Relaxed structures: Pd3In2Sn3

In Pd3In2Sn3, every In atom was replaced by Al, Sb or Au. Each began in the structure of Pd3In2Sn3, and the atoms and the lattice relaxed within its symmetry.

Pd3In2Sn3 (R-3m), unstable to distortion according to a learned potential, relaxed in PBEsol (our DFT code):
{"group": "R-3m", "cell": {"a": 6.55, "c": 12.879}, "sites": [["In", "3a", 0, 0, 0], ["In", "3b", 0, 0, 0.5], ["Pd", "9e", 0, 0.5, 0], ["Sn", "9d", 0, 0.5, 0.5]]}

Pd3In2Sn3 (R-3m), unstable to distortion according to a learned potential, relaxed in SOGGA11 (VASP):
{"group": "R-3m", "cell": {"a": 6.821, "c": 12.861}, "sites": [["In", "3a", 0, 0, 0], ["In", "3b", 0, 0, 0.5], ["Pd", "9e", 0, 0.5, 0], ["Sn", "9d", 0, 0.5, 0.5]]}

Pd3Al2Sn3 (R-3m), unstable to distortion according to a learned potential, relaxed in SOGGA11 (VASP):
{"group": "R-3m", "cell": {"a": 6.624, "c": 12.377}, "sites": [["Al", "3a", 0, 0, 0], ["Al", "3b", 0, 0, 0.5], ["Pd", "9e", 0, 0.5, 0], ["Sn", "9d", 0, 0.5, 0.5]]}

Pd3Al2Sn3 (R-3m), unstable to distortion according to a learned potential, relaxed in r2SCAN (VASP):
{"group": "R-3m", "cell": {"a": 6.408, "c": 12.544}, "sites": [["Al", "3a", 0, 0, 0], ["Al", "3b", 0, 0, 0.5], ["Pd", "9e", 0, 0.5, 0], ["Sn", "9d", 0, 0.5, 0.5]]}

Pd3Al2Sn3 (R-3m), unstable to distortion according to a learned potential, relaxed in HSE06 (our DFT code):
{"group": "R-3m", "cell": {"a": 6.412, "c": 12.524}, "sites": [["Al", "3a", 0, 0, 0], ["Al", "3b", 0, 0, 0.5], ["Pd", "9e", 0, 0.5, 0], ["Sn", "9d", 0, 0.5, 0.5]]}

Pd3Sb2Sn3 (R-3m), unstable to distortion according to a learned potential, relaxed in SOGGA11 (VASP) (doubtful: it relaxed to a cell whose proportions differ from the given one's by over 8%):
{"group": "R-3m", "cell": {"a": 7.32, "c": 11.715}, "sites": [["Pd", "9e", 0, 0.5, 0], ["Sb", "3a", 0, 0, 0], ["Sb", "3b", 0, 0, 0.5], ["Sn", "9d", 0, 0.5, 0.5]]}

Pd3Sb2Sn3 (R-3m), unstable to distortion according to a learned potential, relaxed in HSE06 (our DFT code):
{"group": "R-3m", "cell": {"a": 6.93, "c": 12.459}, "sites": [["Pd", "9e", 0, 0.5, 0], ["Sb", "3a", 0, 0, 0], ["Sb", "3b", 0, 0, 0.5], ["Sn", "9d", 0, 0.5, 0.5]]}

Pd3Au2Sn3 (R-3m), unstable to distortion according to a learned potential, relaxed in SOGGA11 (VASP):
{"group": "R-3m", "cell": {"a": 6.473, "c": 12.793}, "sites": [["Au", "3a", 0, 0, 0], ["Au", "3b", 0, 0, 0.5], ["Pd", "9e", 0, 0.5, 0], ["Sn", "9d", 0, 0.5, 0.5]]}

Pd3Au2Sn3 (R-3m), unstable to distortion according to a learned potential, relaxed in r2SCAN (VASP):
{"group": "R-3m", "cell": {"a": 6.366, "c": 12.871}, "sites": [["Au", "3a", 0, 0, 0], ["Au", "3b", 0, 0, 0.5], ["Pd", "9e", 0, 0.5, 0], ["Sn", "9d", 0, 0.5, 0.5]]}

Pd3Au2Sn3 (R-3m), unstable to distortion according to a learned potential, relaxed in HSE06 (our DFT code):
{"group": "R-3m", "cell": {"a": 6.285, "c": 13.063}, "sites": [["Au", "3a", 0, 0, 0], ["Au", "3b", 0, 0, 0.5], ["Pd", "9e", 0, 0.5, 0], ["Sn", "9d", 0, 0.5, 0.5]]}

Pd3Al2Sn3 (R-3m), held on the lattice of Pd3In2Sn3, relaxed in PBEsol (our DFT code):
{"group": "R-3m", "cell": {"a": 6.55, "c": 12.879}, "sites": [["Al", "3a", 0, 0, 0], ["Al", "3b", 0, 0, 0.5], ["Pd", "9e", 0, 0.5, 0], ["Sn", "9d", 0, 0.5, 0.5]]}

Pd3Al2Sn3 (R-3m), held on the lattice of Pd3In2Sn3, relaxed in SOGGA11 (VASP):
{"group": "R-3m", "cell": {"a": 6.821, "c": 12.861}, "sites": [["Al", "3a", 0, 0, 0], ["Al", "3b", 0, 0, 0.5], ["Pd", "9e", 0, 0.5, 0], ["Sn", "9d", 0, 0.5, 0.5]]}

Pd3Al2Sn3 (R-3m), held on the lattice of Pd3In2Sn3, relaxed in r2SCAN (VASP):
{"group": "R-3m", "cell": {"a": 6.675, "c": 12.822}, "sites": [["Al", "3a", 0, 0, 0], ["Al", "3b", 0, 0, 0.5], ["Pd", "9e", 0, 0.5, 0], ["Sn", "9d", 0, 0.5, 0.5]]}

Pd3Al2Sn3 (R-3m), held on the lattice of Pd3In2Sn3, relaxed in HSE06 (our DFT code):
{"group": "R-3m", "cell": {"a": 6.662, "c": 12.848}, "sites": [["Al", "3a", 0, 0, 0], ["Al", "3b", 0, 0, 0.5], ["Pd", "9e", 0, 0.5, 0], ["Sn", "9d", 0, 0.5, 0.5]]}
